Relaxed structures: Ga5AlN6

One point defect at a time was put into Ga5AlN6: N vacancy (next to 4 Ga); N vacancy (next to 1 Al and 3 Ga); Ga vacancy (site 1 of 3). The perfect cell has 24 atoms. Its lattice was held, and the atoms relaxed.

Ga5AlN6 (C222), relaxed in vdW-DF3-opt2 (Quantum ESPRESSO):
{"group": "C222", "cell": {"a": 4.502, "b": 13.502, "c": 4.502}, "sites": [["Al", "2d", 0, 0, 0.5], ["Ga", "2b", 0, 0.5, 0], ["Ga", "4g", 0, 0.1656, 0], ["Ga", "4h", 0, 0.3341, 0.5], ["N", "4k", 0.25, 0.25, 0.2487], ["N", "8l", 0.2442, 0.0811, 0.7438]]}

A neutral N vacancy (next to 4 Ga) in Ga5AlN6 (C222), 24-atom cell, relaxed in r2SCAN (our DFT code):
23
Lattice="4.4766 0 4.4765 -4.4766 0 4.4765 2.2383 -6.7132 0" pbc="T T T"
Al 0 0 0.011
Ga 4.461 -6.703 2.245
Ga 2.208 -4.412 2.207
Ga 0.03 -2.301 2.207
Ga -2.223 -0.01 2.245
N 1.15 -5.607 3.368
N -1.119 -3.377 3.35
N 3.357 -3.336 3.35
N 1.088 -1.106 3.368
Ga 0.003 -4.487 4.481
Ga 4.486 -4.434 4.5
Ga -2.247 -2.279 4.5
Ga 2.235 -2.226 4.481
Al 0 0 4.455
N -1.161 -5.605 5.575
N 3.341 -5.634 5.567
N 1.119 -3.357 5.604
N -1.102 -1.079 5.567
N 3.399 -1.109 5.575
Ga 2.233 -4.5 6.713
Ga 0.005 -2.213 6.713
N 1.137 -5.619 7.877
N 1.101 -1.095 7.877

A neutral N vacancy (next to 4 Ga) in Ga5AlN6 (C222), 24-atom cell, relaxed in PBEsol (our DFT code):
23
Lattice="4.4781 0 4.478 -4.4781 0 4.478 2.239 -6.7153 0" pbc="T T T"
Al 0 0 0.011
Ga 4.462 -6.704 2.246
Ga 2.207 -4.411 2.206
Ga 0.033 -2.304 2.206
Ga -2.223 -0.012 2.246
N 1.148 -5.607 3.367
N -1.119 -3.377 3.352
N 3.358 -3.338 3.352
N 1.091 -1.109 3.367
Ga 0.003 -4.487 4.483
Ga 4.491 -4.433 4.503
Ga -2.252 -2.283 4.503
Ga 2.236 -2.228 4.483
Al 0 0 4.457
N -1.161 -5.603 5.578
N 3.345 -5.633 5.571
N 1.12 -3.358 5.605
N -1.106 -1.082 5.571
N 3.4 -1.112 5.578
Ga 2.235 -4.5 6.714
Ga 0.004 -2.215 6.714
N 1.137 -5.618 7.878
N 1.102 -1.098 7.878

A neutral N vacancy (next to 1 Al and 3 Ga) in Ga5AlN6 (C222), 24-atom cell, relaxed in r2SCAN (our DFT code):
23
Lattice="4.4766 0 4.4765 -4.4766 0 4.4765 2.2383 -6.7132 0" pbc="T T T"
N 1.131 -3.361 1.131
Ga 2.27 -4.565 2.195
Ga 0.019 -2.228 2.252
N 3.354 -3.374 3.336
N 1.141 -5.636 3.382
N -1.11 -3.355 3.369
N 1.104 -1.072 3.375
Al 2.242 -6.706 4.48
Ga -0.024 -4.546 4.513
Ga 4.476 -4.476 4.486
Ga -2.232 -2.227 4.49
Ga 2.233 -2.238 4.456
Al 4.441 -0.004 4.456
N 3.334 -5.619 5.573
N 1.112 -3.356 5.601
N -1.099 -1.075 5.576
N 3.389 -1.094 5.572
Ga 4.473 -6.711 6.713
Ga -0.024 -6.631 6.682
Ga 2.25 -4.475 6.717
Ga -0.011 -2.223 6.716
N 1.155 -5.595 7.871
N 1.092 -1.082 7.876

A neutral N vacancy (next to 1 Al and 3 Ga) in Ga5AlN6 (C222), 24-atom cell, relaxed in PBEsol (our DFT code):
23
Lattice="4.4781 0 4.478 -4.4781 0 4.478 2.239 -6.7153 0" pbc="T T T"
N 1.135 -3.366 1.13
Ga 2.276 -4.562 2.2
Ga 0.02 -2.232 2.251
N 3.357 -3.372 3.34
N 1.14 -5.633 3.381
N -1.113 -3.358 3.368
N 1.103 -1.076 3.377
Al 2.241 -6.707 4.482
Ga -0.026 -4.543 4.515
Ga 4.478 -4.478 4.487
Ga -2.233 -2.228 4.489
Ga 2.235 -2.238 4.46
Al 4.452 -0.002 4.464
N 3.337 -5.619 5.576
N 1.111 -3.357 5.603
N -1.104 -1.074 5.579
N 3.391 -1.096 5.576
Ga 4.477 -6.712 6.715
Ga -0.033 -6.64 6.683
Ga 2.248 -4.478 6.717
Ga -0.011 -2.221 6.718
N 1.15 -5.6 7.868
N 1.096 -1.083 7.875

A neutral N vacancy (next to 1 Al and 3 Ga) in Ga5AlN6 (C222), 24-atom cell, relaxed in vdW-DF3-opt2 (Quantum ESPRESSO):
23
Lattice="4.5017 0 4.5017 -4.5017 0 4.5017 2.2508 -6.751 0" pbc="T T T"
N 1.139 -3.381 1.135
Ga 2.288 -4.592 2.203
Ga 0.02 -2.244 2.266
N 1.149 -5.665 3.402
N -1.117 -3.378 3.389
N 3.374 -3.391 3.354
N 1.108 -1.076 3.396
Al 2.254 -6.744 4.505
Ga -0.026 -4.571 4.548
Ga 4.501 -4.5 4.51
Ga 2.245 -2.25 4.482
Ga -2.245 -2.239 4.513
Al 4.468 -0.008 4.486
N 3.352 -5.651 5.602
N 1.12 -3.373 5.635
N -1.104 -1.079 5.604
N 3.409 -1.101 5.605
Ga -0.033 -6.671 6.71
Ga 4.499 -6.748 6.751
Ga 2.263 -4.5 6.754
Ga -0.011 -2.232 6.754
N 1.161 -5.632 7.914
N 1.098 -1.084 7.921

A neutral Ga vacancy (site 1 of 3) in Ga5AlN6 (C222), 24-atom cell, spin-polarized, relaxed in r2SCAN (our DFT code) (doubtful: the cell, or its vacuum, may be too small for this result):
23
Lattice="4.4766 0 4.4765 -4.4766 0 4.4765 2.2383 -6.7132 0" pbc="T T T"
N 0.598 -3.648 1.665
Ga 0.051 -1.91 2.188
Ga 2.197 -4.557 2.328
N -0.562 -3.616 2.821
N 1.158 -5.766 3.428
N 3.323 -3.383 3.375
N 1.162 -1.011 3.391
Ga 0.084 -4.515 4.441
Ga 4.399 -4.502 4.52
Ga 2.25 -2.203 4.461
Al -0.015 -0.081 4.521
N 3.292 -5.692 5.523
N 3.361 -0.998 5.516
N -1.153 -5.542 5.552
N 1.136 -3.34 5.576
N -1.035 -1.047 5.717
Ga 2.288 -4.486 6.634
Ga 0.056 -6.626 6.718
Ga -0.024 -2.295 6.73
Ga 2.183 -0.009 6.723
N 0.948 -1.015 7.76
N 1.171 -5.457 7.887
Al 2.232 -6.632 8.914

A neutral Ga vacancy (site 1 of 3) in Ga5AlN6 (C222), 24-atom cell, spin-polarized, relaxed in PBEsol (our DFT code) (doubtful: the cell, or its vacuum, may be too small for this result):
23
Lattice="4.4781 0 4.478 -4.4781 0 4.478 2.239 -6.7153 0" pbc="T T T"
N 0.582 -3.659 1.683
Ga 0.054 -1.901 2.184
Ga 2.198 -4.56 2.329
N -0.546 -3.625 2.805
N 1.156 -5.77 3.427
N 3.324 -3.385 3.377
N 1.168 -1.008 3.391
Ga 0.084 -4.515 4.44
Ga 4.4 -4.504 4.524
Ga 2.251 -2.205 4.461
Al -0.018 -0.085 4.523
N 3.292 -5.694 5.526
N 3.357 -0.996 5.516
N -1.151 -5.54 5.555
N 1.135 -3.339 5.576
N -1.04 -1.05 5.722
Ga 2.29 -4.485 6.635
Ga 0.059 -6.621 6.72
Ga -0.024 -2.295 6.735
Ga 2.179 -0.012 6.728
N 0.951 -1.022 7.766
N 1.172 -5.452 7.889
Al 2.235 -6.634 8.915
